Relaxed structures: SnCd3STe3

In SnCd3STe3, every Cd atom was replaced by Mn, Hg or Pb. Each began in the structure of SnCd3STe3, and the atoms and the lattice relaxed within its symmetry.

SnCd3STe3 (P3m1), unstable to distortion according to a learned potential, relaxed in PBEsol (VASP):
{"group": "P3m1", "cell": {"a": 4.677, "c": 13.909}, "sites": [["Cd", "1a", 0, 0, 0.7524], ["Cd", "1c", "2/3", "1/3", 0.0217], ["Cd", "1c", "2/3", "1/3", 0.4864], ["S", "1c", "2/3", "1/3", 0.2048], ["Sn", "1a", 0, 0, 0.2114], ["Te", "1a", 0, 0, 0.4259], ["Te", "1a", 0, 0, 0.957], ["Te", "1c", "2/3", "1/3", 0.6903]]}

SnCd3STe3 (P3m1), unstable to distortion according to a learned potential, relaxed in mBEEF (VASP):
{"group": "P3m1", "cell": {"a": 4.723, "c": 14.179}, "sites": [["Cd", "1a", 0, 0, 0.7533], ["Cd", "1c", "2/3", "1/3", 0.02], ["Cd", "1c", "2/3", "1/3", 0.4885], ["S", "1c", "2/3", "1/3", 0.2009], ["Sn", "1a", 0, 0, 0.2144], ["Te", "1a", 0, 0, 0.4268], ["Te", "1a", 0, 0, 0.9558], ["Te", "1c", "2/3", "1/3", 0.6903]]}

SnMn3STe3 (P3m1), spin-polarized, unstable to distortion according to a learned potential, relaxed in r2SCAN (VASP):
{"group": "P3m1", "cell": {"a": 4.635, "c": 13.811}, "sites": [["Mn", "1a", 0, 0, 0.7515], ["Mn", "1c", "2/3", "1/3", 0.0132], ["Mn", "1c", "2/3", "1/3", 0.4942], ["S", "1c", "2/3", "1/3", 0.1868], ["Sn", "1a", 0, 0, 0.2177], ["Te", "1a", 0, 0, 0.4388], ["Te", "1a", 0, 0, 0.9531], ["Te", "1c", "2/3", "1/3", 0.6947]]}

SnHg3STe3 (P3m1), relaxed in r2SCAN (VASP):
{"group": "P3m1", "cell": {"a": 4.723, "c": 14.093}, "sites": [["Hg", "1a", 0, 0, 0.7521], ["Hg", "1c", "2/3", "1/3", 0.0203], ["Hg", "1c", "2/3", "1/3", 0.4863], ["S", "1c", "2/3", "1/3", 0.2072], ["Sn", "1a", 0, 0, 0.2116], ["Te", "1a", 0, 0, 0.4246], ["Te", "1a", 0, 0, 0.9576], ["Te", "1c", "2/3", "1/3", 0.6903]]}

SnPb3STe3 (P3m1), unstable to distortion according to a learned potential, relaxed in r2SCAN (VASP) (doubtful: this method may have relaxed the cell to another structure than the given one):
{"group": "P3m1", "cell": {"a": 5.387, "c": 12.961}, "sites": [["Pb", "1a", 0, 0, 0.7252], ["Pb", "1c", "2/3", "1/3", 0.0001], ["Pb", "1c", "2/3", "1/3", 0.4643], ["S", "1c", "2/3", "1/3", 0.2145], ["Sn", "1a", 0, 0, 0.2219], ["Te", "1a", 0, 0, 0.4529], ["Te", "1a", 0, 0, 0.9649], ["Te", "1c", "2/3", "1/3", 0.7063]]}

SnPb3STe3 (P3m1), unstable to distortion according to a learned potential, relaxed in mBEEF (VASP) (doubtful: this method may have relaxed the cell to another structure than the given one):
{"group": "P3m1", "cell": {"a": 5.36, "c": 13.088}, "sites": [["Pb", "1a", 0, 0, 0.7294], ["Pb", "1c", "2/3", "1/3", 0.0022], ["Pb", "1c", "2/3", "1/3", 0.4687], ["S", "1c", "2/3", "1/3", 0.2113], ["Sn", "1a", 0, 0, 0.2213], ["Te", "1a", 0, 0, 0.449], ["Te", "1a", 0, 0, 0.9644], ["Te", "1c", "2/3", "1/3", 0.7037]]}

SnHg3STe3 (P3m1), held on the lattice of SnCd3STe3, relaxed in PBEsol (VASP):
{"group": "P3m1", "cell": {"a": 4.678, "c": 13.907}, "sites": [["Hg", "1a", 0, 0, 0.7521], ["Hg", "1c", "2/3", "1/3", 0.0209], ["Hg", "1c", "2/3", "1/3", 0.4856], ["S", "1c", "2/3", "1/3", "5/24"], ["Sn", "1a", 0, 0, 0.2095], ["Te", "1a", 0, 0, 0.4243], ["Te", "1a", 0, 0, 0.9587], ["Te", "1c", "2/3", "1/3", 0.6906]]}

SnHg3STe3 (P3m1), held on the lattice of SnCd3STe3, relaxed in r2SCAN (VASP):
{"group": "P3m1", "cell": {"a": 4.72, "c": 14.109}, "sites": [["Hg", "1a", 0, 0, 0.7523], ["Hg", "1c", "2/3", "1/3", 0.0204], ["Hg", "1c", "2/3", "1/3", 0.4864], ["S", "1c", "2/3", "1/3", 0.2071], ["Sn", "1a", 0, 0, 0.2117], ["Te", "1a", 0, 0, 0.4245], ["Te", "1a", 0, 0, 0.9575], ["Te", "1c", "2/3", "1/3", 0.6902]]}
